Relaxed structures: In3AsSb2

In In3AsSb2, one As atom in 4 was replaced by P, Ge or Se. All runs used one cell of 24 atoms, in which the atoms and the lattice relaxed.

In3AsSb2 (P-3m1), relaxed in PBEsol (VASP):
{"group": "P-3m1", "cell": {"a": 4.102, "c": 10.635}, "sites": [["As", "1b", 0, 0, 0.5], ["In", "1a", 0, 0, 0], ["In", "2d", "1/3", "2/3", 0.3532], ["Sb", "2d", "1/3", "2/3", 0.8272]]}

P substituting for As in In3AsSb2 (P-3m1), 1 in 4, relaxed in PBEsol (VASP):
{"group": "P-3m1", "cell": {"a": 8.153, "c": 10.682}, "sites": [["As", "3f", 0, 0.5, 0.5], ["In", "1a", 0, 0, 0], ["In", "2d", "1/3", "2/3", 0.6469], ["In", "3e", 0, 0.5, 0], ["In", "6i", 0.1631, 0.3263, 0.3567], ["P", "1b", 0, 0, 0.5], ["Sb", "2d", "1/3", "2/3", 0.1734], ["Sb", "6i", 0.1662, 0.3325, 0.8263]]}

Ge substituting for As in In3AsSb2 (P-3m1), 1 in 4, relaxed in PBEsol (VASP):
24
Lattice="8.3327 0.0008 -0.0035 -4.1656 7.2076 0.0129 -0.0046 0.0167 10.3062" pbc="T T T"
In 4.143 0.042 0.233
Sb 4.161 4.76 1.597
Sb -0.022 4.702 1.833
Sb 1.991 1.277 1.884
Sb 6.308 1.275 1.866
In 4.157 2.508 3.636
In -2.167 5.948 3.575
In 2.14 5.945 3.557
In -0.025 2.467 3.854
As -0.006 7.194 4.989
Ge 4.146 7.166 5.194
As 2.138 3.693 5.252
As 6.162 3.696 5.266
In 2.149 1.153 6.582
In 6.152 1.157 6.598
In -0.01 4.915 6.679
In 4.14 4.855 6.891
Sb -0.009 2.374 8.363
Sb 4.14 2.309 8.539
Sb -2.016 6.087 8.64
Sb 1.977 6.089 8.655
In -2.032 3.559 10.215
In 1.997 3.564 10.233
In -0.013 0.103 10.304

Se substituting for As in In3AsSb2 (P-3m1), 1 in 4, relaxed in PBEsol (VASP):
{"group": "P-3m1", "cell": {"a": 8.219, "c": 10.659}, "sites": [["As", "3f", 0, 0.5, 0.5], ["In", "1a", 0, 0, 0], ["In", "2d", "1/3", "2/3", 0.6474], ["In", "3e", 0, 0.5, 0], ["In", "6i", 0.1704, 0.3408, 0.3498], ["Sb", "2d", "1/3", "2/3", 0.1647], ["Sb", "6i", 0.1656, 0.3313, 0.8256], ["Se", "1b", 0, 0, 0.5]]}
